Computed properties of GaB5N4As2 (P3m1)

The starting structure is that of BN (P6_3/mmc), with 1/3 of the N replaced by As and 1/6 of the B replaced by Ga in one ordered arrangement.

How was it computed?
Structure relaxed by rev-vdW-DF2 in the program VASP.

Computing times, on virtual CPUs of a shared server
Method | k-points | One run
rev-vdW-DF2 (VASP) | 13×13×1 | 2.1 min on 1 CPU
r2SCAN (VASP) | 13×13×1 | 14 min on 1 CPU
One run is the wall time to compute the 12-atom cell from scratch, at fixed geometry with those k-points, plus any analysis of its bands, orbitals and charges, which differs between methods.

A machine-learned potential finds that this structure, once disturbed, distorts and gains at least 262 meV per atom. The density of states is a broadened average over interpolated bands, and can be 20% or more from the value at the Fermi level itself. The k-mesh alone can make changes of about 3% in the density of states, so its trend here is hardly resolved.

What does the calculation predict?
Property | rev-vdW-DF2
Formation energy (eV/atom) | −0.520
Volume per atom (Å³) | 11.45
Density of states within 0.4 eV of E_F (states/eV per atom) | 0.11

It has no band gap in rev-vdW-DF2. With 18×18×2 k-points in place of 13×13×1, rev-vdW-DF2 gives a density of states within 0.4 eV of E_F of 0.13 states/eV per atom.

Where are the atoms?
{"space_group": "P3m1 (No. 156)", "abc_angstrom": [2.577, 2.577, 23.883], "angles": [90, 90, 120], "sites": [["B", "1a", 0, 0, 0.2414], ["B", "1a", 0, 0, 0.591], ["B", "1a", 0, 0, 0.4534], ["B", "1a", 0, 0, 0.8666], ["B", "1a", 0, 0, 0.7287], ["N", "1c", 0.6667, 0.3333, 0.4534], ["N", "1b", 0.3333, 0.6667, 0.5909], ["N", "1c", 0.6667, 0.3333, 0.7286], ["N", "1b", 0.3333, 0.6667, 0.8663], ["Ga", "1a", 0, 0, 0.1508], ["As", "1c", 0.6667, 0.3333, 0.017], ["As", "1b", 0.3333, 0.6667, 0.3118]]}